Relaxed structures: Cd8Se3Te5

In Cd8Se3Te5, one Cd atom in 16 (site 5 of 5) was replaced by Mn, Zn or Hg. All runs used one cell of 32 atoms, in which the atoms and the lattice relaxed.

Cd8Se3Te5 (Cm), relaxed in HSE06:
{"group": "Cm", "cell": {"a": 9.059, "b": 18.115, "c": 7.838, "beta": 125.27}, "sites": [["Cd", "2a", 0.0154, 0.5, 0.0099], ["Cd", "2a", 0.4889, 0.5, 0.9983], ["Cd", "4b", 0.0139, 0.3736, 0.5074], ["Cd", "4b", 0.4908, 0.3819, 0.5013], ["Cd", "4b", 0.4939, 0.259, 0.9872], ["Se", "2a", 0.3758, 0.5, 0.2503], ["Se", "4b", 0.375, 0.3804, 0.7494], ["Te", "2a", 0.3738, 0, 0.2497], ["Te", "4b", 0.3746, 0.1266, 0.7506], ["Te", "4b", 0.3748, 0.2532, 0.2499]]}

Cd8Se3Te5 (Cm), relaxed in HSE12s:
{"group": "Cm", "cell": {"a": 9.052, "b": 18.105, "c": 7.835, "beta": 125.24}, "sites": [["Cd", "2a", 0.0155, 0.5, 0.0102], ["Cd", "2a", 0.4886, 0.5, 0.9979], ["Cd", "4b", 0.0141, 0.3736, 0.5077], ["Cd", "4b", 0.4907, 0.382, 0.5012], ["Cd", "4b", 0.4939, 0.2591, 0.9871], ["Se", "2a", 0.3758, 0.5, 0.2501], ["Se", "4b", 0.3751, 0.3804, 0.7494], ["Te", "2a", 0.3737, 0, 0.2499], ["Te", "4b", 0.3746, 0.1266, 0.7507], ["Te", "4b", 0.3748, 0.2532, 0.2499]]}

Mn substituting for Cd (site 5 of 5) in Cd8Se3Te5 (Cm), 1 in 16, spin-polarized, relaxed in HSE06:
32
Lattice="-9.0435 0.0015 -0.0032 -4.5233 9.0416 -0.0012 -0.0045 -0.0006 -12.773" pbc="T T T"
Cd -8.952 9.027 -12.729
Se -2.261 0.004 -11.177
Te -2.268 4.469 -11.194
Te -6.795 4.575 -11.178
Te -11.319 9.035 -11.195
Cd -2.354 2.146 -9.572
Cd -6.876 6.907 -9.575
Cd -6.698 2.273 -9.532
Cd -11.217 6.756 -9.536
Se -4.524 2.162 -7.978
Te -9.055 2.29 -7.969
Te -4.533 6.752 -7.979
Se -9.045 6.88 -7.989
Cd -4.539 4.36 -6.457
Cd -9.032 4.692 -6.456
Cd -9.132 9.037 -6.388
Cd -13.494 9.038 -6.312
Se -6.782 0.009 -4.789
Te -11.311 4.57 -4.794
Te -6.785 4.527 -4.747
Te -6.802 8.976 -4.748
Cd -6.874 2.155 -3.198
Cd -2.172 2.266 -3.154
Cd -11.391 6.905 -3.193
Mn -6.653 6.759 -3.116
Se -9.042 2.166 -1.609
Te -4.53 2.288 -1.599
Te -9 6.755 -1.649
Se -4.557 6.88 -1.636
Cd -9.039 4.375 -0.104
Cd -4.531 4.687 -0.093
Cd -0.099 0 -0.021

Mn substituting for Cd (site 5 of 5) in Cd8Se3Te5 (Cm), 1 in 16, spin-polarized, relaxed in PBEsol:
32
Lattice="-8.9386 0.0029 -0.0033 -4.4722 8.933 -0.0011 -0.0046 -0.0008 -12.6127" pbc="T T T"
Cd -8.844 8.911 -12.584
Te -2.244 4.417 -11.066
Te -11.187 8.92 -11.066
Se -2.235 0.009 -11.037
Te -6.721 4.52 -11.036
Cd -6.797 6.827 -9.455
Cd -2.328 2.129 -9.449
Cd -6.621 2.239 -9.413
Cd -11.086 6.671 -9.417
Se -4.472 2.132 -7.871
Te -8.95 2.265 -7.859
Te -4.482 6.668 -7.878
Se -8.939 6.804 -7.887
Cd -4.499 4.307 -6.368
Cd -8.918 4.644 -6.368
Cd -9.023 8.927 -6.293
Cd -13.35 8.925 -6.223
Se -6.705 0.013 -4.727
Te -11.18 4.514 -4.734
Te -6.706 4.516 -4.655
Te -6.728 8.822 -4.656
Cd -6.794 2.141 -3.162
Cd -2.145 2.229 -3.122
Mn -6.569 6.675 -3.066
Cd -11.262 6.823 -3.147
Te -8.861 6.674 -1.664
Se -8.936 2.138 -1.594
Te -4.477 2.264 -1.583
Se -4.531 6.804 -1.639
Cd -8.932 4.329 -0.118
Cd -4.488 4.642 -0.102
Cd -4.575 8.929 -0.023

Mn substituting for Cd (site 5 of 5) in Cd8Se3Te5 (Cm), 1 in 16, spin-polarized, relaxed in r2SCAN:
32
Lattice="-9.0284 0.0026 -0.0022 -4.5168 9.0265 -0.0009 -0.0032 -0.0002 -12.7544" pbc="T T T"
Cd -8.933 9.01 -12.715
Se -2.256 0.007 -11.16
Te -2.264 4.459 -11.183
Te -6.784 4.571 -11.16
Te -11.3 9.017 -11.183
Cd -2.351 2.143 -9.555
Cd -6.865 6.901 -9.559
Cd -6.685 2.268 -9.519
Cd -11.195 6.741 -9.522
Se -4.516 2.153 -7.963
Te -9.039 2.29 -7.952
Te -4.524 6.738 -7.967
Se -9.029 6.876 -7.976
Cd -4.536 4.348 -6.446
Cd -9.01 4.693 -6.444
Cd -9.117 9.022 -6.369
Cd -13.473 9.021 -6.298
Se -6.77 0.011 -4.78
Te -11.291 4.566 -4.786
Te -6.772 4.535 -4.726
Te -6.791 8.945 -4.729
Cd -6.863 2.154 -3.192
Cd -2.166 2.261 -3.153
Cd -11.376 6.898 -3.182
Mn -6.643 6.747 -3.109
Te -8.972 6.743 -1.658
Se -9.026 2.158 -1.608
Te -4.522 2.287 -1.597
Se -4.565 6.874 -1.646
Cd -9.022 4.365 -0.111
Cd -4.528 4.689 -0.098
Cd -4.621 9.023 -0.022

Mn substituting for Cd (site 5 of 5) in Cd8Se3Te5 (Cm), 1 in 16, spin-polarized, relaxed in HSE12s:
32
Lattice="-9.041 0.001 -0.0037 -4.5215 9.0406 -0.0013 -0.0052 -0.0008 -12.7773" pbc="T T T"
Cd -8.951 9.028 -12.73
Se -2.261 0.003 -11.182
Te -2.268 4.466 -11.194
Te -6.792 4.576 -11.182
Te -11.317 9.035 -11.196
Cd -2.355 2.141 -9.575
Cd -6.875 6.907 -9.578
Cd -6.695 2.276 -9.536
Cd -11.214 6.755 -9.539
Se -4.523 2.161 -7.984
Te -9.053 2.29 -7.975
Te -4.532 6.751 -7.982
Se -9.042 6.88 -7.992
Cd -4.535 4.357 -6.463
Cd -9.032 4.69 -6.463
Cd -9.132 9.037 -6.394
Cd -13.487 9.038 -6.317
Se -6.78 0.006 -4.792
Te -6.784 4.512 -4.759
Te -11.308 4.572 -4.796
Te -6.8 8.988 -4.759
Cd -6.873 2.149 -3.198
Cd -2.17 2.269 -3.154
Cd -11.388 6.906 -3.194
Mn -6.651 6.757 -3.119
Se -9.04 2.165 -1.609
Te -4.529 2.288 -1.599
Te -9.007 6.754 -1.64
Se -4.546 6.88 -1.628
Cd -9.037 4.37 -0.102
Cd -4.526 4.686 -0.09
Cd -0.098 0.001 -0.018

Zn substituting for Cd (site 5 of 5) in Cd8Se3Te5 (Cm), 1 in 16, relaxed in HSE06:
32
Lattice="-9.0183 0.0031 0.0029 -4.5123 9.0242 -0.0007 0.0041 0.003 -12.7471" pbc="T T T"
Cd -8.911 9.001 -12.71
Te -2.261 4.471 -11.194
Te -11.287 9.009 -11.19
Se -2.245 0.013 -11.146
Te -6.767 4.563 -11.143
Cd -6.85 6.898 -9.552
Cd -2.341 2.163 -9.549
Cd -6.673 2.252 -9.509
Cd -11.177 6.744 -9.518
Te -4.51 6.741 -7.961
Se -9.013 6.871 -7.965
Se -4.505 2.161 -7.943
Te -9.021 2.292 -7.93
Cd -4.531 4.364 -6.426
Cd -8.985 4.696 -6.419
Cd -9.089 9.015 -6.354
Cd -13.453 9.015 -6.28
Se -6.753 0.022 -4.766
Te -11.27 4.552 -4.771
Te -6.754 4.578 -4.687
Te -6.769 8.91 -4.699
Cd -6.85 2.175 -3.183
Cd -11.367 6.892 -3.181
Cd -2.162 2.243 -3.144
Zn -6.666 6.758 -3.126
Te -8.929 6.743 -1.677
Se -4.613 6.863 -1.69
Se -9.012 2.163 -1.598
Te -4.513 2.283 -1.589
Cd -9.004 4.378 -0.11
Cd -4.541 4.696 -0.115
Cd -4.631 9.004 -0.046

Zn substituting for Cd (site 5 of 5) in Cd8Se3Te5 (Cm), 1 in 16, relaxed in PBEsol:
32
Lattice="-8.9214 0.0032 0.0035 -4.4639 8.9257 -0.0006 0.005 0.0033 -12.6053" pbc="T T T"
Cd -8.811 8.902 -12.571
Te -2.236 4.421 -11.075
Te -11.165 8.908 -11.07
Se -2.22 0.016 -11.019
Te -6.694 4.515 -11.016
Cd -2.317 2.144 -9.439
Cd -6.601 2.225 -9.404
Cd -11.054 6.667 -9.413
Cd -6.776 6.825 -9.443
Se -4.456 2.132 -7.854
Te -4.459 6.664 -7.873
Se -8.915 6.801 -7.876
Te -8.923 2.271 -7.839
Cd -4.486 4.312 -6.354
Cd -8.885 4.651 -6.347
Cd -8.99 8.917 -6.275
Cd -13.309 8.917 -6.21
Se -6.68 0.022 -4.711
Te -11.149 4.505 -4.719
Te -6.681 4.532 -4.629
Te -6.695 8.807 -4.643
Cd -6.776 2.151 -3.146
Cd -2.138 2.22 -3.112
Zn -6.595 6.682 -3.092
Cd -11.246 6.818 -3.14
Te -8.828 6.667 -1.664
Se -4.569 6.793 -1.677
Se -8.914 2.134 -1.58
Te -4.463 2.261 -1.57
Cd -8.906 4.327 -0.112
Cd -4.495 4.653 -0.116
Cd -4.585 8.902 -0.042

Zn substituting for Cd (site 5 of 5) in Cd8Se3Te5 (Cm), 1 in 16, relaxed in r2SCAN:
32
Lattice="-9.0043 0.0037 0.0042 -4.5059 9.0111 -0.0004 0.0059 0.0035 -12.732" pbc="T T T"
Cd -8.892 8.987 -12.696
Te -2.256 4.462 -11.187
Te -11.27 8.993 -11.181
Se -2.24 0.016 -11.13
Te -6.755 4.56 -11.126
Cd -6.66 2.247 -9.498
Cd -2.338 2.162 -9.534
Cd -11.155 6.73 -9.508
Cd -6.84 6.893 -9.537
Te -4.5 6.728 -7.952
Se -8.998 6.868 -7.954
Se -4.497 2.152 -7.931
Te -9.005 2.293 -7.916
Cd -4.527 4.352 -6.418
Cd -8.967 4.698 -6.41
Cd -13.431 9.002 -6.27
Cd -9.074 9.002 -6.338
Se -6.74 0.024 -4.757
Te -11.252 4.55 -4.764
Te -6.742 4.578 -4.673
Te -6.757 8.89 -4.688
Cd -6.84 2.172 -3.177
Cd -11.353 6.886 -3.17
Cd -2.157 2.241 -3.143
Zn -6.658 6.748 -3.124
Te -8.908 6.732 -1.68
Se -4.618 6.858 -1.698
Se -8.997 2.154 -1.595
Te -4.505 2.282 -1.586
Cd -8.987 4.367 -0.114
Cd -4.537 4.699 -0.119
Cd -4.631 8.987 -0.046

Zn substituting for Cd (site 5 of 5) in Cd8Se3Te5 (Cm), 1 in 16, relaxed in HSE12s:
32
Lattice="-9.0121 0.0031 0.0027 -4.5091 9.0203 -0.0008 0.0038 0.003 -12.7472" pbc="T T T"
Cd -8.905 8.998 -12.709
Te -2.259 4.468 -11.193
Te -11.28 9.005 -11.19
Se -2.244 0.012 -11.147
Te -6.762 4.562 -11.144
Cd -6.847 6.897 -9.552
Cd -2.341 2.159 -9.55
Cd -6.667 2.253 -9.509
Cd -11.168 6.741 -9.517
Te -4.507 6.738 -7.962
Se -9.007 6.869 -7.965
Se -4.502 2.159 -7.944
Te -9.015 2.292 -7.931
Cd -4.527 4.36 -6.427
Cd -8.98 4.695 -6.421
Cd -9.085 9.012 -6.355
Cd -13.443 9.012 -6.28
Se -6.748 0.022 -4.766
Te -11.263 4.552 -4.771
Te -6.75 4.573 -4.69
Te -6.765 8.909 -4.701
Cd -6.846 2.171 -3.184
Cd -11.361 6.891 -3.18
Cd -2.159 2.243 -3.144
Zn -6.659 6.754 -3.125
Te -8.925 6.74 -1.676
Se -4.608 6.861 -1.688
Se -9.006 2.161 -1.599
Te -4.51 2.282 -1.59
Cd -8.998 4.373 -0.111
Cd -4.536 4.694 -0.114
Cd -4.628 9.001 -0.046

Hg substituting for Cd (site 5 of 5) in Cd8Se3Te5 (Cm), 1 in 16, relaxed in HSE06:
32
Lattice="-9.0593 -0.0002 -0.0021 -4.5295 9.0589 -0.0013 -0.003 0.0004 -12.8002" pbc="T T T"
Cd -4.434 0.006 -12.732
Te -6.806 0 -11.204
Se -2.257 0 -11.197
Te -2.269 4.472 -11.202
Te -6.794 4.588 -11.201
Cd -2.354 2.141 -9.593
Cd -6.703 2.289 -9.555
Cd -11.232 6.77 -9.556
Cd -6.885 6.919 -9.593
Se -4.527 2.168 -8.005
Te -9.065 2.292 -7.998
Te -4.535 6.766 -7.997
Se -9.057 6.893 -8.005
Cd -4.52 4.368 -6.483
Cd -9.059 4.693 -6.486
Cd -4.622 0.001 -6.413
Cd -13.486 9.056 -6.34
Se -6.784 -0.001 -4.798
Te -2.27 0.011 -4.807
Te -6.796 4.46 -4.808
Te -11.323 4.589 -4.8
Cd -6.881 2.136 -3.186
Hg -6.75 6.767 -3.183
Cd -11.424 6.919 -3.19
Cd -2.171 2.293 -3.147
Se -9.054 2.165 -1.602
Te -4.533 2.295 -1.593
Te -9.077 6.765 -1.586
Se -4.539 6.893 -1.612
Cd -9.052 4.361 -0.078
Cd -4.527 4.701 -0.088
Cd -4.622 9.051 -0.017

Hg substituting for Cd (site 5 of 5) in Cd8Se3Te5 (Cm), 1 in 16, relaxed in PBEsol:
32
Lattice="-8.9652 -0.0003 -0.0015 -4.4823 8.963 -0.0008 -0.0022 0.0001 -12.661" pbc="T T T"
Cd -4.386 0.007 -12.594
Te -6.735 0 -11.08
Te -2.245 4.421 -11.079
Te -6.722 4.544 -11.08
Se -6.714 8.962 -11.075
Cd -2.33 2.115 -9.486
Cd -6.632 2.269 -9.453
Cd -11.114 6.695 -9.452
Cd -6.813 6.847 -9.485
Se -4.479 2.14 -7.919
Te -8.97 2.27 -7.912
Te -4.487 6.691 -7.91
Se -8.962 6.825 -7.917
Cd -4.472 4.316 -6.415
Cd -8.966 4.647 -6.418
Cd -4.575 0.002 -6.338
Cd -13.343 8.961 -6.273
Te -2.244 0.017 -4.759
Te -6.726 4.402 -4.762
Te -11.205 4.546 -4.748
Se -11.194 8.961 -4.745
Hg -6.679 6.691 -3.151
Cd -6.811 2.11 -3.148
Cd -2.148 2.273 -3.114
Cd -11.306 6.848 -3.15
Se -8.96 2.137 -1.584
Te -4.485 2.275 -1.575
Te -8.987 6.691 -1.563
Se -4.492 6.825 -1.592
Cd -8.958 4.308 -0.077
Cd -4.477 4.657 -0.087
Cd -4.574 8.955 -0.01

Hg substituting for Cd (site 5 of 5) in Cd8Se3Te5 (Cm), 1 in 16, relaxed in r2SCAN:
32
Lattice="-9.0492 -0.0006 -0.0019 -4.524 9.0486 -0.0008 -0.0026 -0.0002 -12.7902" pbc="T T T"
Cd -4.426 0.007 -12.721
Te -6.798 0 -11.194
Se -2.253 -0.001 -11.187
Te -2.266 4.461 -11.192
Te -6.785 4.588 -11.192
Cd -2.353 2.133 -9.583
Cd -6.878 6.914 -9.581
Cd -6.693 2.291 -9.548
Cd -11.217 6.758 -9.549
Se -4.521 2.159 -8
Te -9.054 2.291 -7.992
Te -4.529 6.755 -7.99
Se -9.047 6.891 -7.998
Cd -4.511 4.355 -6.482
Cd -9.05 4.694 -6.485
Cd -4.619 0.001 -6.404
Cd -13.467 9.046 -6.336
Te -2.266 0.016 -4.807
Te -6.788 4.441 -4.811
Te -11.309 4.59 -4.795
Se -11.299 9.046 -4.794
Cd -6.875 2.127 -3.178
Hg -6.747 6.751 -3.189
Cd -11.415 6.916 -3.182
Cd -2.166 2.294 -3.144
Se -9.044 2.156 -1.6
Te -4.527 2.296 -1.591
Te -9.072 6.755 -1.579
Se -4.534 6.892 -1.609
Cd -9.04 4.348 -0.079
Cd -4.519 4.705 -0.09
Cd -4.619 9.04 -0.012

Hg substituting for Cd (site 5 of 5) in Cd8Se3Te5 (Cm), 1 in 16, relaxed in HSE12s:
32
Lattice="-9.0525 -0.0001 -0.0023 -4.5262 9.0541 -0.0015 -0.0032 0.0004 -12.7993" pbc="T T T"
Cd -4.43 0.005 -12.731
Te -6.802 0 -11.203
Se -2.256 0 -11.196
Te -2.268 4.469 -11.201
Te -6.79 4.587 -11.2
Cd -2.354 2.139 -9.592
Cd -6.697 2.288 -9.553
Cd -11.223 6.766 -9.555
Cd -6.881 6.917 -9.592
Se -4.523 2.166 -8.004
Te -9.058 2.292 -7.998
Te -4.532 6.762 -7.997
Se -9.05 6.89 -8.005
Cd -4.517 4.365 -6.483
Cd -9.052 4.692 -6.486
Cd -4.62 0.001 -6.413
Cd -13.477 9.052 -6.339
Se -6.779 0 -4.798
Te -2.269 0.009 -4.806
Te -6.791 4.459 -4.807
Te -11.315 4.587 -4.8
Cd -6.878 2.135 -3.186
Hg -6.74 6.763 -3.179
Cd -11.416 6.917 -3.192
Cd -2.168 2.291 -3.146
Se -9.048 2.163 -1.603
Te -4.53 2.294 -1.594
Te -9.069 6.762 -1.588
Se -4.534 6.89 -1.611
Cd -9.045 4.357 -0.08
Cd -4.523 4.7 -0.088
Cd -4.62 9.047 -0.018
